Relaxed structures from a DFT study of interstitial Mg in AlP (F-43m)

They can include metastable forms and reference structures, such as a clean host or a free molecule. Learned potentials proposed many of the starting structures, and made any amorphous part.

A periodic cell (Al27MgP27, charge +2), relaxed in r2SCAN:
55
Lattice="-8.2175 0 8.2175 0 8.2175 8.2175 -8.2175 8.2175 0" pbc="T T T"
Al -5.47 5.453 0.118
Al -0.043 2.663 2.676
Al -2.746 5.442 2.727
Al -5.486 8.182 2.733
P -4.107 4.088 4.09
P -6.842 6.817 4.094
P -9.589 9.56 4.101
Al -0.136 5.457 5.45
Al -8.204 8.182 5.449
Al -5.48 0.115 5.456
Al -2.745 2.723 5.451
Al -5.475 5.448 5.462
Al -10.82 5.453 5.467
Al -2.749 8.184 5.469
Al -5.478 10.797 5.459
P -6.846 4.087 6.828
P -9.563 6.847 6.848
P -4.11 6.82 6.827
P -6.866 9.548 6.846
P -12.305 9.584 6.846
P -9.603 12.29 6.841
Al -5.483 2.723 8.189
Al -8.209 5.443 8.189
Al -2.745 5.459 8.19
Al -10.948 8.2 8.205
Al -5.468 8.184 8.186
Al -0.037 8.226 8.238
Al -8.22 10.933 8.203
Al -2.694 10.881 8.243
P -6.871 6.85 9.543
P -12.312 12.291 9.55
P -9.586 4.093 9.567
P -12.305 6.847 9.59
P -15.053 9.561 9.565
P -9.588 9.573 9.565
P -4.117 9.559 9.569
P -6.861 12.289 9.588
P -9.586 15.031 9.568
Al -5.487 5.457 10.799
Al -8.226 8.204 10.928
Al -2.699 8.226 10.899
Al -10.951 10.932 10.933
Al -5.466 10.94 10.944
Al -8.207 13.677 10.947
P -9.611 6.849 12.283
P -12.308 9.547 12.289
P -6.868 9.59 12.284
P -15.09 12.279 12.281
P -9.568 12.289 12.293
P -12.31 15.059 12.291
Al -8.209 10.94 13.685
Mg -13.695 13.665 13.677
P -9.584 9.56 15.037
P -12.3 12.277 15.073
P -15.08 15.06 15.061

A periodic cell (Al27MgP27), relaxed in r2SCAN:
55
Lattice="-8.2175 0 8.2175 0 8.2175 8.2175 -8.2175 8.2175 0" pbc="T T T"
Al -5.472 2.738 2.748
Al -8.214 5.485 2.741
Al -2.739 5.478 2.745
Al -5.466 8.208 2.744
Al -8.212 10.947 2.742
P -4.109 4.121 4.11
P -6.849 6.857 4.12
P -9.593 9.592 4.101
Al -8.224 8.224 5.446
Al -2.746 2.739 5.473
Al -5.475 5.478 5.479
Al -0.001 5.484 5.481
Al -13.692 8.211 5.485
Al -2.747 8.207 5.481
Al -10.844 5.575 5.604
Al -5.585 10.784 5.621
P -4.126 6.862 6.849
P -12.328 9.595 6.848
P -9.599 12.343 6.836
P -6.849 4.106 6.851
P -9.529 6.904 6.898
P -6.945 9.531 6.938
Al -8.218 5.434 8.22
Al -13.686 5.486 8.226
Al -2.748 5.487 8.211
Al -10.987 8.224 8.213
Al -5.448 8.223 8.222
Al -13.692 10.947 8.225
Al -2.742 10.943 8.215
Al -8.221 11.008 8.218
Al -8.215 16.423 8.222
P -6.907 6.901 9.542
P -9.498 9.533 9.501
P -9.586 4.106 9.587
P -12.308 6.859 9.589
P -15.059 9.581 9.596
P -4.111 9.594 9.588
P -12.312 12.327 9.609
P -6.838 12.34 9.599
P -9.59 15.065 9.585
Al -5.587 5.577 10.838
Al -10.844 10.793 10.829
Al -8.216 8.223 10.994
Al -2.745 8.212 10.953
P -9.585 6.857 12.32
P -12.323 9.626 12.33
P -6.846 9.592 12.336
Mg -12.332 12.303 12.332
P -9.613 12.32 12.311
P -12.324 15.048 12.329
P -15.041 12.316 12.35
Al -8.223 10.946 13.7
P -12.335 12.325 15.044
P -9.59 9.58 15.064
P -15.063 15.065 15.072

A periodic cell (Al27MgP27, charge +1, atomic moments summing to 0.2 μB), relaxed in r2SCAN:
55
Lattice="-8.2175 0 8.2175 0 8.2175 8.2175 -8.2175 8.2175 0" pbc="T T T"
Al -5.48 5.486 0.006
Al -5.474 2.744 2.746
Al -8.217 5.485 2.734
Al -2.739 5.476 2.745
Al -5.48 8.208 2.736
Al -8.218 10.939 2.734
P -4.11 4.119 4.11
P -6.849 6.849 4.115
P -9.595 9.592 4.108
Al -8.221 8.221 5.443
Al -2.744 2.745 5.475
Al -5.477 5.476 5.478
Al -13.703 8.213 5.491
Al -2.734 8.208 5.489
Al -8.217 13.702 5.488
Al -10.836 5.587 5.607
Al -5.59 10.808 5.61
P -6.848 4.108 6.849
P -4.118 6.852 6.849
P -12.325 9.592 6.844
P -9.595 12.336 6.842
P -9.527 6.909 6.906
P -6.925 9.531 6.921
Al -8.218 5.435 8.219
Al -2.737 5.487 8.216
Al -10.991 8.221 8.218
Al -5.444 8.221 8.219
Al -13.702 10.939 8.218
Al -2.731 10.937 8.223
Al -8.219 10.999 8.219
Al -8.215 16.426 8.222
P -6.911 6.908 9.531
P -9.515 9.533 9.518
P -9.587 4.108 9.59
P -12.316 6.85 9.591
P -15.063 9.581 9.591
P -4.113 9.591 9.593
P -12.323 12.323 9.611
P -6.842 12.335 9.596
P -9.587 15.065 9.585
Al -5.598 5.59 10.833
Al -10.841 10.812 10.836
Al -2.733 8.214 10.947
Al -8.217 8.221 10.996
P -9.586 6.85 12.325
P -12.324 9.62 12.33
P -6.842 9.591 12.33
P -15.041 12.318 12.336
Mg -12.33 12.319 12.33
P -9.613 12.319 12.324
P -12.325 15.047 12.329
Al -8.217 10.938 13.708
P -12.326 12.322 15.044
P -9.587 9.58 15.069
P -15.065 15.064 15.072

A periodic cell (Al64MgP64, charge +2), relaxed in r2SCAN:
129
Lattice="-10.9567 0 10.9567 0 10.9567 10.9567 -10.9567 10.9567 0" pbc="T T T"
Al -2.737 2.735 0.006
Al -0.054 0.053 0.054
Al -5.421 5.421 0.058
Al -8.215 8.218 0.141
Al -2.739 0.004 2.74
Al -5.472 2.735 2.741
Al -0.007 2.736 2.738
Al -2.739 5.47 2.74
Al -8.211 5.472 2.761
Al -10.962 8.224 2.761
Al -5.472 8.212 2.762
Al -8.222 10.963 2.762
P -4.108 4.108 4.108
P -6.847 6.848 4.115
P -9.585 9.588 4.115
P -12.327 12.326 4.109
Al -5.425 0.054 5.424
Al -0.057 5.422 5.422
Al -2.74 2.736 5.472
Al -8.214 2.762 5.472
Al -10.953 5.484 5.482
Al -5.478 5.476 5.478
Al -13.675 8.224 5.474
Al -8.216 8.217 5.486
Al -2.762 8.213 5.471
Al -10.957 10.956 5.479
Al -5.482 10.954 5.481
Al -8.225 13.675 5.473
P -6.849 4.116 6.848
P -4.115 6.849 6.847
P -9.587 6.85 6.849
P -12.32 9.588 6.85
P -6.848 9.589 6.848
P -9.587 12.321 6.849
P -15.062 12.331 6.858
P -12.333 15.06 6.855
Al -8.218 0.143 8.217
Al -10.964 2.762 8.221
Al -5.472 2.762 8.213
Al -13.675 5.472 8.225
Al -8.218 5.486 8.217
Al -2.76 5.472 8.21
Al -16.295 8.218 8.22
Al -10.95 8.217 8.219
Al -5.486 8.218 8.216
Al -0.141 8.218 8.215
Al -8.218 10.949 8.218
Al -13.674 10.963 8.214
Al -2.762 10.963 8.221
Al -10.963 13.675 8.211
Al -5.473 13.675 8.225
Al -8.218 16.297 8.218
P -9.587 4.116 9.586
P -12.32 6.848 9.588
P -6.849 6.851 9.586
P -15.037 9.607 9.608
P -9.588 9.589 9.587
P -4.115 9.588 9.585
P -12.327 12.33 9.593
P -6.849 12.321 9.587
P -17.785 12.357 9.607
P -9.604 15.038 9.604
P -15.065 15.068 9.593
P -12.355 17.788 9.604
Al -8.219 8.218 10.949
Al -8.223 2.762 10.963
Al -10.957 5.476 10.958
Al -5.482 5.484 10.953
Al -13.674 8.212 10.964
Al -2.761 8.224 10.962
Al -16.428 10.965 10.964
Al -10.954 10.955 10.953
Al -5.478 10.956 10.957
Al -13.696 13.699 10.959
Al -8.211 13.675 10.963
Al -10.961 16.431 10.961
P -12.327 4.108 12.327
P -9.589 6.85 12.32
P -15.06 6.858 12.333
P -12.328 9.596 12.327
P -6.851 9.588 12.32
P -20.533 12.33 12.33
P -15.066 12.331 12.326
P -9.594 12.331 12.326
P -4.108 12.325 12.327
P -17.799 15.068 12.327
P -12.325 15.071 12.324
P -6.855 15.06 12.333
P -15.065 17.801 12.327
P -12.331 20.535 12.331
P -17.784 9.607 12.355
P -9.604 17.788 12.355
Al -8.225 5.472 13.674
Al -10.964 8.213 13.673
Al -5.473 8.224 13.674
Al -13.697 10.962 13.695
Al -8.214 10.964 13.673
Al -16.433 13.699 13.697
Al -10.96 13.699 13.695
Al -13.696 16.434 13.696
P -9.608 9.608 15.036
P -17.788 17.787 15.036
P -12.333 6.859 15.059
P -15.065 9.595 15.064
P -17.799 12.33 15.065
P -12.328 12.331 15.064
P -6.86 12.331 15.062
P -20.537 15.06 15.06
P -15.068 15.071 15.067
P -9.594 15.068 15.064
P -12.328 17.802 15.065
P -15.062 20.536 15.061
Al -8.22 8.218 16.293
Al -10.966 10.966 16.426
Al -13.698 13.7 16.432
Al -16.431 16.431 16.431
P -12.355 9.608 17.784
P -15.066 12.33 17.798
P -9.608 12.356 17.784
P -17.788 15.038 17.788
P -12.328 15.069 17.798
P -20.573 17.78 17.776
P -15.038 17.787 17.788
P -17.782 20.57 17.78
Mg -19.174 19.172 19.174
P -12.33 12.33 20.532
P -15.059 15.06 20.537
P -17.776 17.778 20.573
P -20.568 20.57 20.567

A periodic cell (Al27MgP27, charge +2), relaxed in HSE06:
55
Lattice="-8.2175 0 8.2175 0 8.2175 8.2175 -8.2175 8.2175 0" pbc="T T T"
Al -0.049 0.021 0.032
Al -2.68 2.652 0.038
Al -5.47 5.454 0.11
Al -2.686 0.02 2.668
Al -0.054 2.655 2.663
Al -2.752 5.445 2.735
Al -5.479 8.177 2.733
P -4.112 4.088 4.096
P -6.843 6.823 4.094
P -9.585 9.559 4.11
Al -5.477 0.109 5.459
Al -2.746 2.724 5.453
Al -10.827 5.454 5.466
Al -5.477 5.453 5.457
Al -0.13 5.455 5.452
Al -8.204 8.177 5.457
Al -2.751 8.178 5.463
Al -5.477 10.806 5.459
P -6.84 4.089 6.822
P -4.113 6.821 6.823
P -6.861 9.548 6.843
P -12.307 9.587 6.848
P -9.603 12.29 6.843
P -9.57 6.843 6.852
Al -5.484 2.724 8.189
Al -8.202 5.443 8.184
Al -2.75 5.458 8.186
Al -10.949 8.204 8.205
Al -5.473 8.178 8.185
Al -8.218 10.93 8.198
P -6.871 6.846 9.549
P -12.311 12.289 9.55
P -9.587 4.111 9.568
P -12.301 6.844 9.584
P -15.041 9.558 9.569
P -9.588 9.578 9.566
P -4.132 9.56 9.57
P -6.862 12.289 9.582
P -9.584 15.017 9.569
Al -5.484 5.454 10.805
Al -8.226 8.205 10.927
Al -10.956 10.93 10.936
Al -5.473 10.944 10.949
Al -8.202 13.673 10.952
P -9.603 6.847 12.282
P -12.311 9.549 12.293
P -6.868 9.583 12.287
P -15.1 12.271 12.271
P -9.572 12.288 12.293
P -12.3 15.07 12.279
Al -8.205 10.944 13.682
Mg -13.695 13.668 13.676
P -9.584 9.559 15.021
P -12.288 12.267 15.083
P -15.092 15.07 15.072

A periodic cell (Al27MgP27, charge +1, net moment 1 μB), relaxed in HSE06:
55
Lattice="-8.2175 0 8.2175 0 8.2175 8.2175 -8.2175 8.2175 0" pbc="T T T"
Al -5.481 5.485 0.004
Al -5.473 2.742 2.747
Al -8.218 5.484 2.735
Al -2.742 5.475 2.746
Al -5.48 8.212 2.736
Al -8.214 10.943 2.736
P -4.109 4.115 4.11
P -6.846 6.847 4.112
P -9.596 9.594 4.103
Al -8.22 8.222 5.436
Al -2.744 2.743 5.475
Al -5.475 5.475 5.476
Al -2.735 8.211 5.488
Al -8.216 13.701 5.487
Al -10.827 5.594 5.615
Al -5.595 10.801 5.616
P -6.845 4.106 6.847
P -4.114 6.849 6.847
P -12.329 9.594 6.843
P -9.598 12.339 6.839
P -9.514 6.922 6.919
P -6.935 9.521 6.932
Al -8.218 5.427 8.219
Al -2.737 5.485 8.219
Al -10.998 8.222 8.219
Al -5.436 8.221 8.219
Al -13.701 10.942 8.222
Al -2.733 10.94 8.218
Al -8.22 11.007 8.218
Al -8.216 16.427 8.221
P -6.923 6.921 9.52
P -9.504 9.522 9.506
P -9.591 4.105 9.592
P -12.321 6.848 9.593
P -15.064 9.583 9.591
P -4.108 9.593 9.595
P -12.321 12.324 9.618
P -6.84 12.336 9.598
P -9.586 15.065 9.586
Al -5.607 5.597 10.825
Al -10.835 10.804 10.83
Al -10.951 16.427 10.949
Al -8.218 8.221 11.004
P -9.589 6.848 12.328
P -12.324 9.623 12.33
P -6.841 9.593 12.334
P -15.034 12.319 12.338
Mg -12.329 12.319 12.329
P -9.619 12.32 12.322
P -12.325 15.038 12.329
Al -8.22 10.941 13.706
Al -13.702 16.427 13.708
P -12.328 12.324 15.038
P -9.587 9.582 15.068
P -15.067 15.064 15.071

A periodic cell (Al27MgP27, charge +1, net moment 1 μB), relaxed in HSE06:
55
Lattice="-8.2175 0 8.2175 0 8.2175 8.2175 -8.2175 8.2175 0" pbc="T T T"
Al -2.673 2.644 0.045
Al -5.476 5.457 0.106
Al -2.669 0.016 2.663
Al -0.06 2.645 2.658
Al -2.747 5.444 2.732
Al -5.485 8.182 2.729
P -4.113 4.087 4.097
P -6.847 6.82 4.089
P -9.587 9.565 4.11
Al -5.481 0.081 5.455
Al -2.742 2.72 5.457
Al -10.828 5.455 5.46
Al -5.477 5.453 5.46
Al -0.126 5.458 5.455
Al -8.21 8.18 5.451
Al -2.744 8.183 5.468
Al -5.48 10.81 5.458
P -6.842 4.087 6.821
P -9.566 6.848 6.849
P -4.107 6.821 6.83
P -6.863 9.548 6.842
P -12.31 9.581 6.845
P -9.602 12.291 6.845
Al -5.482 2.72 8.191
Al -8.208 5.444 8.185
Al -10.948 8.2 8.205
Al -5.469 8.184 8.19
Al -8.222 10.93 8.203
Al -10.955 13.671 8.197
Al -0.062 8.234 8.259
P -6.87 6.849 9.541
P -9.585 4.113 9.568
P -12.304 6.847 9.591
P -15.044 9.561 9.562
P -9.588 9.575 9.566
P -4.127 9.56 9.576
P -12.312 12.29 9.552
P -6.861 12.29 9.582
P -9.583 15.026 9.57
Al -5.484 5.459 10.812
Al -8.225 8.202 10.927
Al -10.951 10.93 10.933
Al -5.474 10.937 10.945
Al -8.214 13.669 10.942
P -9.608 6.851 12.284
P -12.31 9.548 12.293
P -6.867 9.584 12.286
P -15.103 12.274 12.265
P -9.571 12.29 12.291
P -12.296 15.077 12.276
Al -8.211 10.938 13.678
Mg -13.695 13.671 13.676
P -9.58 9.564 15.025
P -12.287 12.269 15.088
P -15.095 15.079 15.073

A periodic cell (Al27MgP27), relaxed in HSE06:
55
Lattice="-8.2175 0 8.2175 0 8.2175 8.2175 -8.2175 8.2175 0" pbc="T T T"
Al -5.472 2.739 2.749
Al -8.22 5.482 2.742
Al -2.742 5.477 2.748
Al -5.466 8.213 2.746
Al -8.205 10.952 2.745
P -4.108 4.117 4.11
P -6.846 6.852 4.113
P -9.598 9.598 4.091
Al -8.225 8.225 5.431
Al -2.746 2.739 5.474
Al -5.473 5.477 5.475
Al -2.749 8.214 5.479
Al -10.834 5.585 5.612
Al -5.591 10.777 5.631
P -6.844 4.1 6.846
P -4.117 6.855 6.845
P -12.335 9.598 6.844
P -9.603 12.35 6.833
P -9.512 6.922 6.915
P -6.958 9.513 6.951
Al -8.219 5.421 8.22
Al -13.688 5.484 8.222
Al -2.748 5.485 8.219
Al -10.999 8.224 8.214
Al -5.434 8.222 8.222
Al -13.688 10.95 8.231
Al -2.745 10.946 8.208
Al -8.221 11.017 8.217
Al -8.215 16.423 8.222
P -6.922 6.918 9.525
P -9.483 9.516 9.487
P -9.593 4.098 9.592
P -12.317 6.853 9.593
P -15.06 9.583 9.595
P -4.103 9.598 9.592
P -12.312 12.328 9.619
P -6.836 12.345 9.603
P -9.589 15.066 9.586
Al -5.597 5.586 10.831
Al -10.836 10.784 10.82
Al -8.215 8.223 11.008
Al -10.965 16.423 10.955
P -9.59 6.853 12.328
P -12.323 9.633 12.329
P -6.842 9.597 12.344
Mg -12.33 12.302 12.332
P -9.623 12.321 12.309
P -12.324 15.038 12.33
P -15.03 12.316 12.354
Al -8.214 5.481 13.697
Al -8.23 10.951 13.696
Al -13.69 16.423 13.699
P -12.337 12.329 15.036
P -9.589 9.582 15.064
P -15.064 15.065 15.069

A periodic cell (Al27MgP27, charge +2), relaxed in DD-RSH-CAM:
55
Lattice="-8.2175 0 8.2175 0 8.2175 8.2175 -8.2175 8.2175 0" pbc="T T T"
Al -0.049 0.02 0.032
Al -2.68 2.652 0.038
Al -5.47 5.454 0.109
Al -2.686 0.02 2.669
Al -0.054 2.655 2.663
Al -2.752 5.445 2.735
Al -5.479 8.177 2.733
P -4.112 4.088 4.096
P -6.843 6.823 4.094
P -9.585 9.559 4.111
Al -5.477 0.107 5.459
Al -2.746 2.724 5.453
Al -10.828 5.454 5.466
Al -5.477 5.453 5.458
Al -0.129 5.455 5.451
Al -8.204 8.177 5.457
Al -2.751 8.178 5.463
Al -5.477 10.807 5.459
P -6.84 4.089 6.822
P -4.113 6.821 6.823
P -6.861 9.548 6.843
P -12.307 9.587 6.848
P -9.603 12.29 6.843
P -9.571 6.844 6.852
Al -5.484 2.724 8.189
Al -8.202 5.443 8.184
Al -2.75 5.458 8.186
Al -10.949 8.204 8.205
Al -5.473 8.177 8.185
Al -8.218 10.93 8.198
P -6.871 6.846 9.549
P -9.587 4.112 9.568
P -12.301 6.845 9.584
P -15.041 9.558 9.569
P -9.588 9.578 9.566
P -4.133 9.561 9.57
P -12.311 12.289 9.55
P -6.861 12.289 9.582
P -9.584 15.017 9.569
Al -5.484 5.454 10.806
Al -8.226 8.205 10.927
Al -10.956 10.931 10.936
Al -5.473 10.944 10.949
Al -8.202 13.673 10.953
P -9.603 6.847 12.282
P -12.311 9.549 12.293
P -6.868 9.583 12.287
P -15.1 12.271 12.271
P -9.572 12.288 12.293
P -12.301 15.07 12.279
Al -8.205 10.944 13.682
Mg -13.695 13.668 13.676
P -9.584 9.559 15.02
P -12.288 12.268 15.083
P -15.091 15.07 15.071

A periodic cell (Al27MgP27, charge +1, net moment 1 μB), relaxed in DD-RSH-CAM:
55
Lattice="-8.2175 0 8.2175 0 8.2175 8.2175 -8.2175 8.2175 0" pbc="T T T"
Al -5.481 5.485 0.004
Al -5.473 2.742 2.747
Al -8.219 5.484 2.735
Al -2.742 5.475 2.746
Al -5.48 8.212 2.736
Al -8.214 10.942 2.736
P -4.109 4.115 4.11
P -6.846 6.847 4.112
P -9.597 9.594 4.103
Al -8.22 8.222 5.436
Al -2.744 2.743 5.475
Al -5.475 5.475 5.476
Al -2.735 8.211 5.488
Al -8.215 13.701 5.487
Al -10.827 5.594 5.615
Al -5.595 10.802 5.616
P -6.845 4.106 6.846
P -4.114 6.849 6.847
P -12.329 9.594 6.842
P -9.598 12.339 6.839
P -9.514 6.922 6.919
P -6.935 9.521 6.932
Al -8.218 5.427 8.219
Al -2.737 5.485 8.219
Al -10.999 8.221 8.219
Al -5.436 8.221 8.219
Al -13.701 10.941 8.222
Al -2.733 10.939 8.218
Al -8.22 11.006 8.218
Al -8.216 16.427 8.221
P -6.923 6.921 9.519
P -9.504 9.522 9.507
P -9.591 4.106 9.593
P -12.321 6.848 9.593
P -15.064 9.583 9.591
P -4.108 9.593 9.595
P -12.321 12.324 9.618
P -6.84 12.337 9.598
P -9.586 15.065 9.586
Al -5.606 5.597 10.825
Al -10.835 10.805 10.831
Al -10.951 16.426 10.949
Al -8.218 8.221 11.004
P -9.589 6.848 12.328
P -12.324 9.624 12.33
P -6.841 9.593 12.334
P -15.033 12.319 12.338
Mg -12.329 12.319 12.329
P -9.619 12.321 12.322
P -12.325 15.038 12.329
Al -8.22 10.941 13.706
Al -13.702 16.426 13.707
P -12.328 12.324 15.038
P -9.587 9.582 15.068
P -15.067 15.064 15.071

A periodic cell (Al27MgP27), relaxed in DD-RSH-CAM:
55
Lattice="-8.2175 0 8.2175 0 8.2175 8.2175 -8.2175 8.2175 0" pbc="T T T"
Al -5.472 2.739 2.749
Al -8.22 5.482 2.742
Al -2.742 5.477 2.748
Al -5.466 8.213 2.746
Al -8.204 10.951 2.746
P -4.108 4.117 4.11
P -6.846 6.852 4.112
P -9.598 9.599 4.091
Al -8.225 8.225 5.431
Al -2.746 2.739 5.474
Al -5.473 5.477 5.475
Al -2.748 8.214 5.479
Al -10.834 5.585 5.612
Al -5.591 10.778 5.63
P -6.844 4.1 6.846
P -4.117 6.855 6.845
P -12.335 9.598 6.844
P -9.603 12.35 6.832
P -9.512 6.923 6.915
P -6.958 9.513 6.951
Al -8.219 5.421 8.22
Al -13.689 5.484 8.221
Al -2.748 5.485 8.219
Al -10.999 8.224 8.214
Al -5.434 8.222 8.222
Al -13.689 10.949 8.231
Al -2.745 10.946 8.207
Al -8.221 11.017 8.217
Al -8.215 16.423 8.222
P -6.923 6.918 9.525
P -9.483 9.516 9.488
P -9.593 4.098 9.592
P -12.317 6.853 9.593
P -15.06 9.583 9.595
P -4.103 9.598 9.592
P -12.312 12.328 9.62
P -6.836 12.345 9.604
P -9.589 15.066 9.586
Al -5.597 5.586 10.831
Al -10.836 10.785 10.821
Al -8.215 8.223 11.008
Al -10.965 16.422 10.955
P -9.59 6.853 12.328
P -12.323 9.633 12.329
P -6.842 9.597 12.344
Mg -12.33 12.302 12.332
P -9.623 12.321 12.309
P -12.324 15.037 12.33
P -15.03 12.316 12.354
Al -8.23 10.95 13.696
Al -16.431 13.698 13.697
Al -13.69 16.423 13.699
P -12.337 12.329 15.036
P -9.589 9.582 15.064
P -15.064 15.066 15.069

A periodic cell (Al27MgP27, charge +1, net moment 1 μB), relaxed in DD-RSH-CAM:
55
Lattice="-8.2175 0 8.2175 0 8.2175 8.2175 -8.2175 8.2175 0" pbc="T T T"
Al -2.673 2.644 0.045
Al -5.476 5.457 0.106
Al -2.669 0.016 2.663
Al -0.06 2.645 2.658
Al -2.747 5.444 2.732
Al -5.485 8.182 2.729
P -4.113 4.087 4.097
P -6.847 6.82 4.089
P -9.587 9.565 4.11
Al -5.481 0.081 5.455
Al -2.742 2.72 5.457
Al -10.828 5.455 5.46
Al -5.477 5.453 5.46
Al -0.126 5.458 5.455
Al -8.21 8.18 5.451
Al -2.744 8.183 5.468
Al -5.48 10.81 5.458
P -6.842 4.087 6.821
P -9.566 6.848 6.849
P -4.107 6.821 6.83
P -6.863 9.548 6.842
P -12.31 9.581 6.845
P -9.602 12.291 6.845
Al -5.482 2.72 8.191
Al -8.208 5.444 8.185
Al -10.948 8.2 8.205
Al -5.469 8.184 8.19
Al -8.222 10.93 8.203
Al -10.955 13.671 8.197
Al -0.062 8.234 8.259
P -6.87 6.849 9.541
P -9.585 4.113 9.568
P -12.304 6.847 9.591
P -15.044 9.561 9.562
P -9.588 9.575 9.566
P -4.127 9.56 9.576
P -12.312 12.29 9.552
P -6.861 12.29 9.582
P -9.583 15.026 9.57
Al -5.484 5.459 10.812
Al -8.225 8.202 10.927
Al -10.951 10.93 10.933
Al -5.474 10.937 10.945
Al -8.214 13.669 10.942
P -9.608 6.851 12.284
P -12.31 9.548 12.293
P -6.867 9.584 12.286
P -15.103 12.274 12.265
P -9.571 12.29 12.291
P -12.296 15.077 12.276
Al -8.211 10.938 13.678
Mg -13.695 13.671 13.676
P -9.58 9.564 15.025
P -12.287 12.269 15.088
P -15.095 15.079 15.073
